Relaxed structures from a DFT study of interstitial H in BAs (F-43m); neutral

They can include metastable forms, forms that only their symmetry keeps from distorting, and reference structures, such as a clean host or a free molecule. Many lattices were held, and may come from another functional.

A supercell with the defect (32 As, 32 B and 1 H atoms, net moment 1 μB), relaxed in r2SCAN:
65
Lattice="0 9.573 0 -9.573 0 0 0 0 9.573" pbc="T T T"
B -0.006 4.771 0.004
B -2.409 7.174 0.004
B -7.182 7.119 0.059
B -0.061 9.572 0.059
As -8.374 1.19 1.189
As -3.593 1.192 1.193
As -5.988 3.587 1.193
As -1.201 3.579 1.198
As -8.382 5.94 1.238
As -3.601 5.98 1.198
As -5.99 8.379 1.189
As -1.24 8.371 1.238
B -7.18 0 2.389
B -2.413 0.001 2.41
B -9.57 2.388 2.391
B -4.784 2.396 2.382
B -7.179 4.767 2.41
B -2.394 4.786 2.392
B -4.792 7.183 2.391
B -0.006 7.174 2.407
As -5.977 1.203 3.576
As -1.195 1.192 3.59
As -8.377 3.594 3.584
As -3.589 3.591 3.587
As -5.988 5.985 3.59
As -1.2 5.98 3.599
As -8.376 8.377 3.589
As -3.586 8.377 3.584
B -9.56 0.002 4.788
B -4.756 0.006 4.754
B -7.175 2.424 4.754
B -2.384 2.396 4.781
B -9.57 4.787 4.79
B -4.784 4.796 4.781
B -7.178 7.193 4.788
B -2.393 7.184 4.79
As -8.356 1.246 5.932
As -5.934 8.397 5.932
As -3.578 1.203 5.975
As -5.977 3.602 5.975
As -1.195 3.588 5.985
As -8.374 5.989 5.988
As -3.593 5.985 5.985
As -1.191 8.379 5.988
B -6.979 0.201 6.977
B -2.391 0 7.178
B -9.56 2.389 7.175
B -4.756 2.424 7.172
B -7.18 4.789 7.178
B -2.413 4.768 7.177
B -0.061 7.119 7.179
B -4.791 7.193 7.175
H -7.676 9.077 7.674
As -5.934 1.246 8.354
As -1.191 1.19 8.372
As -8.376 3.588 8.373
As -3.586 3.594 8.374
As -1.24 5.94 8.38
As -5.99 5.989 8.372
As -3.592 8.377 8.373
As -8.674 8.079 8.672
B -4.791 0.002 9.558
B -7.178 2.389 9.558
B -2.393 2.388 9.567
B -4.792 4.787 9.567

A supercell with the defect (108 As, 108 B and 1 H atoms, net moment 1 μB), relaxed in r2SCAN:
217
Lattice="0 14.3596 0 -14.3596 0 0 0 0 14.3596" pbc="T T T"
B -4.788 0 0.001
B -4.786 4.784 -0.001
B -11.967 7.178 0.001
B -7.182 7.18 -0.001
B -2.399 7.171 0.002
B -4.795 9.567 0.002
B -0.01 9.554 0.01
B -2.412 11.957 0.01
B -11.971 11.901 0.065
B -0.065 14.355 0.065
As -13.161 1.189 1.191
As -8.379 1.196 1.191
As -3.594 1.194 1.201
As -10.77 3.588 1.191
As -5.983 3.589 1.197
As -1.195 3.586 1.195
As -13.164 5.98 1.197
As -8.377 5.983 1.197
As -3.593 5.977 1.199
As -10.772 8.373 1.201
As -5.989 8.374 1.199
As -1.204 8.363 1.204
As -13.171 10.718 1.248
As -8.381 10.771 1.195
As -3.603 10.762 1.204
As -10.778 13.165 1.191
As -5.986 13.162 1.197
As -1.249 13.155 1.248
B -7.182 0.001 2.39
B -2.427 0 2.427
B -9.574 2.393 2.389
B -4.788 2.394 2.392
B 0.001 2.388 2.39
B -11.966 4.784 2.39
B -7.179 4.787 2.39
B -2.393 4.782 2.393
B -9.572 7.179 2.392
B -4.789 7.178 2.394
B -0.002 7.171 2.399
B -11.966 9.539 2.427
B -7.185 9.573 2.393
B -2.398 9.568 2.398
B -9.578 11.968 2.39
B -4.795 11.964 2.399
B -0.01 11.957 2.412
B -11.97 14.356 2.393
As -10.771 1.196 3.586
As -5.984 1.196 3.588
As -1.201 1.194 3.594
As -13.164 3.587 3.587
As -8.376 3.59 3.585
As -3.59 3.587 3.59
As -10.771 5.982 3.588
As -5.985 5.982 3.59
As -1.199 5.977 3.593
As -13.167 8.358 3.608
As -8.379 8.376 3.59
As -3.594 8.373 3.594
As -10.772 10.766 3.594
As -5.989 10.767 3.593
As -1.205 10.762 3.603
As -13.166 13.16 3.594
As -8.379 13.162 3.588
As -3.608 13.159 3.608
B -9.572 0.001 4.783
B -4.793 0 4.793
B -0.001 0 4.788
B -11.965 2.394 4.783
B -7.177 2.396 4.781
B -2.392 2.394 4.787
B -9.57 4.789 4.781
B -4.785 4.787 4.785
B 0.001 4.784 4.786
B -11.966 7.174 4.793
B -7.18 7.181 4.785
B -2.394 7.178 4.789
B -9.572 9.574 4.787
B -4.789 9.573 4.789
B -0.002 9.567 4.795
B -11.967 11.965 4.788
B -7.182 11.967 4.786
B -2.399 11.964 4.795
As -13.162 1.198 5.981
As -8.371 1.199 5.976
As -3.588 1.196 5.984
As -10.767 3.595 5.976
As -5.981 3.591 5.981
As -1.197 3.589 5.983
As -13.163 5.985 5.981
As -8.376 5.985 5.981
As -3.59 5.982 5.984
As -10.771 8.378 5.984
As -5.985 8.376 5.984
As -1.199 8.374 5.989
As -13.164 10.769 5.986
As -8.377 10.769 5.983
As -3.593 10.767 5.989
As -10.768 13.164 5.981
As -5.981 13.163 5.981
As -1.197 13.162 5.986
B -11.961 0.005 7.175
B -7.166 0.004 7.166
B -2.391 0.001 7.182
B -14.356 2.397 7.177
B -9.565 2.401 7.167
B -4.781 2.396 7.177
B -11.962 4.8 7.166
B -7.176 4.79 7.176
B -2.391 4.787 7.179
B -9.57 7.185 7.177
B -4.785 7.181 7.18
B 0.001 7.18 7.182
B -11.966 9.576 7.182
B -7.179 9.576 7.179
B -2.393 9.573 7.185
B -14.358 11.968 7.182
B -9.57 11.97 7.177
B -4.786 11.967 7.182
As -10.758 1.208 8.36
As -5.976 1.199 8.371
As -1.192 1.196 8.379
As -13.158 3.614 8.352
As -8.371 3.595 8.371
As -3.586 3.59 8.376
As -10.767 5.991 8.371
As -5.981 5.985 8.376
As -1.197 5.983 8.377
As -13.164 8.379 8.379
As -8.376 8.381 8.376
As -3.59 8.376 8.379
As -10.77 10.775 8.379
As -5.983 10.769 8.377
As -1.195 10.771 8.381
As -13.158 13.167 8.374
As -8.352 13.168 8.352
As -3.588 13.162 8.379
B -9.529 0.011 9.529
B -11.955 2.438 9.529
B -14.343 0.005 9.576
B -4.783 0.001 9.572
B -7.167 2.401 9.565
B -2.389 2.393 9.574
B -14.356 4.789 9.569
B -9.565 4.799 9.565
B -4.781 4.789 9.57
B -11.965 7.183 9.572
B -7.177 7.185 9.57
B -2.392 7.179 9.572
B -9.574 9.578 9.574
B -4.788 9.574 9.572
B 0.001 9.577 9.578
B -11.962 11.983 9.576
B -7.177 11.97 9.569
B -2.39 11.968 9.578
As -13.137 1.254 10.712
As -10.712 13.189 10.712
As -8.36 1.208 10.758
As -3.586 1.196 10.771
As -10.758 3.607 10.758
As -5.976 3.595 10.767
As -1.192 3.588 10.77
As -13.162 5.985 10.768
As -8.371 5.991 10.767
As -3.588 5.982 10.77
As -10.771 8.38 10.771
As -5.984 8.378 10.77
As -1.201 8.373 10.772
As -13.161 10.776 10.778
As -8.379 10.775 10.77
As -3.594 10.766 10.772
As -5.981 13.164 10.768
As -1.191 13.165 10.778
B -11.758 0.209 11.757
B -7.175 0.005 11.961
B -14.343 2.391 11.962
B -9.529 2.438 11.955
B -4.783 2.394 11.965
B -11.961 4.791 11.961
B -7.166 4.8 11.962
B -2.391 4.784 11.966
B -9.572 7.183 11.965
B -4.793 7.174 11.966
B -0.001 7.178 11.966
B -2.427 9.539 11.966
B -11.97 9.574 11.969
B -7.182 9.576 11.966
B -0.065 11.901 11.971
B -9.576 11.983 11.962
B -4.788 11.965 11.966
B -2.393 14.356 11.969
H -12.456 13.87 12.456
As -10.712 1.254 13.137
As -5.981 1.198 13.162
As -1.191 1.189 13.161
As -13.158 3.592 13.158
As -8.352 3.614 13.158
As -3.588 3.587 13.164
As -10.768 5.985 13.162
As -5.981 5.985 13.163
As -1.197 5.98 13.164
As -13.166 8.372 13.166
As -8.379 8.379 13.164
As -3.608 8.358 13.167
As -1.249 10.718 13.171
As -10.778 10.776 13.161
As -5.986 10.769 13.164
As -8.374 13.167 13.158
As -3.594 13.16 13.166
As -13.463 12.863 13.463
B -9.576 0.005 14.343
B -11.962 2.391 14.343
B -7.177 2.397 14.356
B -2.39 2.388 14.358
B -14.358 4.784 14.358
B -9.57 4.789 14.356
B -9.578 9.577 14.358
B -7.183 11.968 14.358

A supercell with the defect (32 As, 32 B and 1 H atoms, net moment 1 μB), relaxed in HSE06 with r2SCAN's correction to the forces for the k-mesh:
65
Lattice="0 9.5368 0 -9.5368 0 0 0 0 9.5368" pbc="T T T"
B -0.003 4.756 0.002
B -2.396 7.15 0.002
B -0.059 0.005 0.059
B -7.148 7.094 0.059
As -8.341 1.187 1.187
As -3.578 1.189 1.19
As -5.964 3.575 1.19
As -1.195 3.566 1.195
As -8.349 5.918 1.235
As -3.587 5.958 1.195
As -5.966 8.348 1.187
As -1.235 8.341 1.235
B -7.15 0.003 2.38
B -2.402 0.004 2.402
B -9.531 2.381 2.381
B -4.763 2.39 2.372
B -7.149 4.751 2.402
B -2.382 4.77 2.382
B -4.771 7.159 2.381
B -0.003 7.15 2.396
As -5.954 1.199 3.565
As -1.19 1.189 3.578
As -8.345 3.58 3.572
As -3.575 3.578 3.575
As -5.964 5.962 3.578
As -1.195 5.958 3.587
As -8.343 8.346 3.577
As -3.573 8.345 3.572
B -4.736 0.008 4.736
B -7.145 2.417 4.736
B -9.522 0.005 4.769
B -2.373 2.39 4.762
B -9.531 4.771 4.771
B -4.763 4.78 4.762
B -7.148 7.168 4.769
B -2.382 7.159 4.771
As -8.325 1.241 5.911
As -5.912 8.364 5.911
As -3.565 1.199 5.954
As -5.954 3.588 5.954
As -1.19 3.575 5.964
As -8.341 5.966 5.965
As -3.578 5.962 5.964
As -1.187 8.348 5.965
B -6.956 0.197 6.956
B -2.38 0.003 7.15
B -9.522 2.383 7.147
B -4.736 2.417 7.144
B -7.15 4.773 7.15
B -2.402 4.751 7.148
B -0.059 7.094 7.148
B -4.77 7.167 7.147
H -7.65 9.039 7.65
As -5.912 1.241 8.325
As -1.187 1.187 8.341
As -8.343 3.575 8.343
As -3.573 3.58 8.344
As -1.235 5.918 8.349
As -5.966 5.966 8.341
As -3.578 8.346 8.343
As -8.652 8.038 8.652
B -4.77 0.005 9.522
B -7.148 2.383 9.522
B -2.382 2.382 9.531
B -4.771 4.771 9.531

A supercell with the defect (32 As, 32 B and 1 H atoms, net moment 1 μB), relaxed in PBEsol with r2SCAN's correction to the forces for the k-mesh:
65
Lattice="0 9.5552 0 -9.5552 0 0 0 0 9.5552" pbc="T T T"
B -0.003 4.766 0.003
B -2.401 7.164 0.003
B -0.058 0.006 0.058
B -7.16 7.108 0.058
As -8.357 1.19 1.189
As -3.585 1.191 1.192
As -5.975 3.581 1.192
As -1.198 3.573 1.197
As -8.367 5.93 1.237
As -3.594 5.969 1.197
As -5.976 8.364 1.189
As -1.237 8.355 1.237
B -7.164 0.003 2.385
B -2.407 0.007 2.406
B -9.55 2.386 2.386
B -4.773 2.394 2.377
B -7.16 4.76 2.406
B -2.387 4.78 2.387
B -4.781 7.172 2.386
B -0.003 7.164 2.4
As -5.966 1.201 3.572
As -1.193 1.191 3.585
As -8.362 3.588 3.579
As -3.582 3.584 3.582
As -5.975 5.974 3.585
As -1.198 5.969 3.594
As -8.36 8.362 3.584
As -3.579 8.36 3.579
B -4.745 0.009 4.745
B -7.158 2.421 4.745
B -9.542 0.004 4.778
B -2.378 2.394 4.772
B -9.55 4.781 4.781
B -4.773 4.789 4.772
B -7.162 7.18 4.778
B -2.386 7.172 4.781
As -8.345 1.244 5.922
As -5.923 8.377 5.922
As -3.572 1.201 5.966
As -5.966 3.595 5.966
As -1.193 3.581 5.975
As -8.357 5.977 5.976
As -3.585 5.974 5.975
As -1.189 8.364 5.976
B -6.963 0.203 6.963
B -2.385 0.003 7.164
B -9.542 2.388 7.162
B -4.745 2.421 7.158
B -7.164 4.782 7.164
B -2.406 4.76 7.16
B -0.058 7.108 7.16
B -4.779 7.18 7.162
H -7.669 9.053 7.669
As -5.923 1.244 8.344
As -1.19 1.19 8.357
As -8.36 3.582 8.36
As -3.579 3.588 8.362
As -1.237 5.93 8.367
As -5.976 5.977 8.357
As -3.584 8.362 8.36
As -8.667 8.055 8.667
B -4.779 0.004 9.541
B -7.162 2.388 9.541
B -2.386 2.386 9.549
B -4.781 4.781 9.549
